Sn2Ge8Se3S3Te4 (Amm2)

This crystal was modelled from SnGe4Se3Te2 (I4mm; itself made from GeSe by substitution) by replacing 50% of the Se by S in an ordered pattern.

Structure relaxed by r2SCAN in our DFT code. Also run on that structure: the hybrid HSE06 (VASP). Relaxed separately: PBEsol (our DFT code).

Computing times, on virtual CPUs of a shared AMD EPYC server
Method | k-points | One run
r2SCAN (our DFT code) | 4×4×4 | 2.3 min on 2 CPUs
r2SCAN (VASP) | 4×4×4 | not given
PBEsol (our DFT code) | 4×4×4 | 2 min on 1 CPU
MS2 (VASP) | 4×4×4 | not given
r2SCANh (VASP) | 2×2×2 | not given
HSE06 (VASP) | 2×2×2 | not given
One run is the wall time to compute the 20-atom cell from scratch, at fixed geometry with those k-points, plus any analysis of its bands, orbitals and charges, which differs between methods.

A machine-learned potential finds that this structure, once disturbed, distorts and gains at least 23 meV per atom. Spin-orbit coupling is left out of the properties listed below, though the crystal holds Te. The formation energy's elemental references include the S8 molecule.

The crystal is orthorhombic (Amm2). Its primitive cell in POSCAR format:
Sn2Ge8Se3S3Te4
1.0
4.1116 4.1116 0
4.1117 -4.1117 0
2.0558 2.0558 -14.9068
Ge S Se Sn Te
8 3 3 2 4
Direct
0.9982 0 0.0037
0.4945 0.5 0.011
0.2882 0.5 0.4237
0.7843 0 0.4314
0.198 0 0.604
0.6975 0.5 0.6051
0.0866 0.5 0.8269
0.592 0 0.816
0.4141 0.5 0.1718
0.7041 0 0.5918
0.0051 0.5 0.9899
0.9125 0 0.175
0.2031 0.5 0.5938
0.5055 0 0.9891
0.4018 0 0.1964
0.9033 0.5 0.1934
0.3009 0 0.3983
0.8021 0.5 0.3959
0.1043 0 0.7915
0.6043 0.5 0.7915

At 0 K, the machine-learned potential PET-MAD-S 1.6 finds it unstable, with imaginary vibration at the zone centre (down to 143i cm⁻¹).

Property | Method and value
Band gap (eV) | r2SCAN gives 0.28, HSE06 gives 0.54
Formation energy (eV/atom) | r2SCAN gives −0.115, PBEsol gives −0.192
Volume per atom (Å³) | r2SCAN gives 25.20, PBEsol gives 24.11

The r2SCAN gap is so narrow that the bands may be crossed or inverted.